Mg3B2S6 (Pnnm)

Mg3B2S6 was derived from Mg3B2O6 (Pnnm) by replacing O by S.

Method
Structure relaxed by PBE in the program VASP. Also run on that structure: the hybrid HSE06@PBE (GPAW). Relaxed separately: the machine-learned potential MACE-MPA-0.

Computing times, on virtual CPUs of a shared server
Method | k-points | One run
PBE (VASP) | 4×3×2 | not given
HSE06@PBE (GPAW) | 2×2×1 | 2.6 min on 6 CPUs
MACE-MPA-0 | n/a | 1 s on 1 CPU
One run is the wall time to compute the 22-atom cell from scratch, at fixed geometry with those k-points, plus any analysis of its bands, orbitals and charges, which differs between methods.

The formation energy's elemental references include the S8 molecule.

Structure
data_Mg3B2S6
_symmetry_space_group_name_H-M 'Pnnm'
_symmetry_Int_Tables_number 58
_cell_length_a 5.648
_cell_length_b 6.821
_cell_length_c 10.603
_cell_angle_alpha 90
_cell_angle_beta 90
_cell_angle_gamma 90
loop_
_atom_site_label
_atom_site_fract_x
_atom_site_fract_y
_atom_site_fract_z
B1 0.5521 0.2475 0
S1 0.2167 0.3041 0.3536
S2 0.2439 0.3247 0
Mg1 0 0.5 0.182
Mg2 0 0 0

Mg has 6 S at 2.57 to 2.66 Å; B has 3 S at 1.82 to 1.84 Å.

Stability
At 0 K, MACE-MPA-0 finds no imaginary vibration at the zone centre.

Properties
Property | Method and value
Band gap (eV) | PBE gives 1.79, HSE06@PBE gives 2.86
Formation energy (eV/atom) | PBE gives −0.932, MACE-MPA-0 gives −0.952
Volume per atom (Å³) | PBE gives 18.57, MACE-MPA-0 gives 18.37
Bulk modulus (GPa) | MACE-MPA-0 gives 59
Harmonic-mean electron mass (m_e) | PBE gives 0.711
Harmonic-mean hole mass (m_e) | PBE gives 1.21

In PBE the gap is indirect; the valence edge is mainly S p; the conduction edge is mainly B p and Mg s.